Relaxed structures: IrCo10Ni3

The amount of Mn in IrCo10Ni3 was varied, by putting it in place of one Ni atom (site 2 of 3) in cells of 42 and 28 atoms. In each cell the atoms and the lattice relaxed.

Mn substituting for Ni (site 2 of 3) in IrCo10Ni3 (P3m1), 11.1% Mn, spin-polarized, relaxed in PBEsol:
{"group": "P31m", "cell": {"a": 4.337, "c": 27.857}, "sites": [["Co", "1a", 0, 0, 0.1048], ["Co", "1a", 0, 0, 0.247], ["Co", "1a", 0, 0, 0.3874], ["Co", "1a", 0, 0, 0.8233], ["Co", "1a", 0, 0, 0.9642], ["Co", "2b", "1/3", "2/3", 0.1049], ["Co", "2b", "1/3", "2/3", 0.247], ["Co", "2b", "1/3", "2/3", 0.3868], ["Co", "2b", "1/3", "2/3", 0.8233], ["Co", "2b", "1/3", "2/3", 0.9642], ["Co", "3c", 0, 0.6646, 0.6116], ["Co", "3c", 0, 0.6665, 0.8942], ["Co", "3c", 0, 0.6667, 0.0351], ["Co", "3c", 0, 0.6672, 0.7535], ["Co", "3c", 0, 0.6673, 0.317], ["Ir", "3c", 0, 0.6652, 0.4635], ["Mn", "1a", 0, 0, 0.5399], ["Ni", "1a", 0, 0, 0.6819], ["Ni", "2b", "1/3", "2/3", 0.5408], ["Ni", "2b", "1/3", "2/3", 0.6827], ["Ni", "3c", 0, 0.6667, 0.1759]]}

Mn substituting for Ni (site 2 of 3) in IrCo10Ni3 (P3m1), 16.7% Mn, spin-polarized, relaxed in PBEsol:
28
Lattice="2.5045 0 0 -1.2523 2.169 0 0 0 55.6012" pbc="T T T"
Co 0 1.446 1.01
Co 1.252 0.723 2.953
Ni 0 1.446 4.933
Co 1.252 0.723 6.913
Co 0 1.446 8.861
Co 1.252 0.723 10.807
Ir 0 1.446 12.978
Mn 1.252 0.723 15.036
Co 0 1.446 16.926
Ni 1.252 0.723 18.918
Co 0 1.446 20.894
Co 1.252 0.723 22.835
Co 0 1.446 24.813
Co 1.252 0.723 26.762
Co 0 1.446 28.738
Co 1.252 0.723 30.681
Ni 0 1.446 32.659
Co 1.252 0.723 34.639
Co 0 1.446 36.589
Co 1.252 0.723 38.547
Ir 0 1.446 40.67
Ni 1.252 0.723 42.853
Co 0 1.446 44.815
Ni 1.252 0.723 46.787
Co 0 1.446 48.766
Co 1.252 0.723 50.711
Co 0 1.446 52.686
Co 1.252 0.723 54.636
